Trigonal CuSiF6 from first principles

The starting structure is a calculated one from the Alexandria database (agm002363034).

Method
We optimised the atoms and lattice with plane-wave r2SCAN in VASP, keeping the symmetry. For comparison we relaxed it with PBEsol (Quantum ESPRESSO) and the machine-learned potential PET-OMat-S.

Computing times, on virtual CPUs of a shared AMD EPYC server
Method | k-points | One run
r2SCAN (VASP) | 10×10×10 | not given
r2SCAN (GPAW) | 10×10×10 | 9.9 min on 8 CPUs
PBEsol (Quantum ESPRESSO) | 10×10×10 | not given
OFR2 (VASP) | 10×10×10 | not given
PET-OMat-S | n/a | under 1 s on 1 CPU
PBEsol+DMFT (w2dynamics) | 10×10×10 | not given
One run is the wall time to compute the 8-atom cell from scratch, at fixed geometry with those k-points, plus any analysis of its bands, orbitals and charges, which differs between methods. DMFT's k-points and times are for primitive cells, which can have fewer atoms, and one run covers its bands and all the iterations of its loop.

A machine-learned potential finds that this structure, once disturbed, distorts and gains at least 14 meV per atom. r2SCAN often misses the gap of magnetic compounds like this one. The density of states is a broadened average over interpolated bands, and can be 20% or more from the value at the Fermi level itself. The spins were started parallel, and another order may lie lower.

Structure
data_CuSiF6
_symmetry_space_group_name_H-M 'R-3'
_symmetry_Int_Tables_number 148
_cell_length_a 4.814
_cell_length_b 4.814
_cell_length_c 12.896
_cell_angle_alpha 90
_cell_angle_beta 90
_cell_angle_gamma 120
loop_
_atom_site_label
_atom_site_fract_x
_atom_site_fract_y
_atom_site_fract_z
F1 0.0328 0.3932 0.2425
Si1 0 0 0.5
Cu1 0 0 0

Stability
At 0 K, PET-OMat-S finds it unstable, with imaginary vibration at the zone centre (down to 76i cm⁻¹).

Properties
Property | Method and value
Formation energy (eV/atom) | r2SCAN gives −2.761, PBEsol gives −2.505
Spin moment per atom (μB) | r2SCAN gives 0.12, PBEsol gives 0.12
Volume per atom (Å³) | r2SCAN gives 10.79, PBEsol gives 11.06, PET-OMat-S gives 11.54
Density of states at E_F (states/eV per atom) | r2SCAN gives 0.67, PBEsol gives 0.66

It has no band gap in r2SCAN, and the states at the Fermi level are mainly Cu d. Dynamical mean-field theory (PBEsol+DMFT in w2dynamics; U = 9.4 eV and J = 0.98 eV on Cu d; a static U of 12 eV on F p) describes the paramagnet at 600 K. Such results depend on U and J, and a gap is typically 0.6 eV off. The paramagnet is an insulator, whose states are 83% Cu d just below the gap and 96% just above. It has a gap of about 6.6 eV and unscreened d moments of up to 1.0 μB.